Relaxed structures: PbSe

The outermost plane of Pb on both faces of a (110) film of PbSe was replaced by Ge, Cd or Sn. The film has 14 atoms in its cell. They relaxed, at the in-plane lattice that an earlier step gave it.

A (110) film of PbSe, about 15 Å thick, relaxed in LDA (VASP):
14
Lattice="6.0311 0 0 0 4.2646 0 0 0 25.7938" pbc="T T F"
Se 4.523 1.066 6.517
Pb 1.508 1.066 6.613
Se 1.508 3.198 8.534
Pb 4.523 3.198 8.462
Pb 1.508 1.066 10.804
Se 4.523 1.066 10.775
Se 1.508 3.198 12.897
Pb 4.523 3.198 12.897
Pb 1.508 1.066 14.99
Se 4.523 1.066 15.018
Se 1.508 3.198 17.26
Pb 4.523 3.198 17.332
Pb 1.508 1.066 19.18
Se 4.523 1.066 19.277

A (110) film of PbSe, about 15 Å thick, with Ge for the outermost Pb, relaxed in LDA (VASP):
14
Lattice="6.0311 0 0 0 4.2646 0 0 0 25.6995" pbc="T T F"
Se 4.523 1.066 6.525
Ge 1.508 1.066 6.795
Se 1.508 3.198 8.38
Pb 4.523 3.198 8.407
Se 4.523 1.066 10.746
Pb 1.508 1.066 10.75
Se 1.508 3.198 12.85
Pb 4.523 3.198 12.85
Pb 1.508 1.066 14.949
Se 4.523 1.066 14.953
Se 1.508 3.198 17.32
Pb 4.523 3.198 17.292
Ge 1.508 1.066 18.905
Se 4.523 1.066 19.175

A (110) film of PbSe, about 15 Å thick, with Cd for the outermost Pb, relaxed in LDA (VASP):
14
Lattice="6.0311 0 0 0 4.2646 0 0 0 25.6995" pbc="T T F"
Se 4.523 1.066 6.421
Cd 1.508 1.066 6.918
Se 1.508 3.198 8.434
Pb 4.523 3.198 8.361
Se 4.523 1.066 10.729
Pb 1.508 1.066 10.773
Se 1.508 3.198 12.85
Pb 4.523 3.198 12.85
Pb 1.508 1.066 14.926
Se 4.523 1.066 14.971
Se 1.508 3.198 17.265
Pb 4.523 3.198 17.339
Cd 1.508 1.066 18.782
Se 4.523 1.066 19.278

A (110) film of PbSe, about 15 Å thick, with Sn for the outermost Pb, relaxed in LDA (VASP):
14
Lattice="6.0311 0 0 0 4.2646 0 0 0 25.6995" pbc="T T F"
Se 4.523 1.066 6.497
Sn 1.508 1.066 6.605
Se 1.508 3.198 8.438
Pb 4.523 3.198 8.419
Se 4.523 1.066 10.737
Pb 1.508 1.066 10.753
Se 1.508 3.198 12.85
Pb 4.523 3.198 12.85
Pb 1.508 1.066 14.947
Se 4.523 1.066 14.963
Se 1.508 3.198 17.262
Pb 4.523 3.198 17.28
Sn 1.508 1.066 19.094
Se 4.523 1.066 19.202
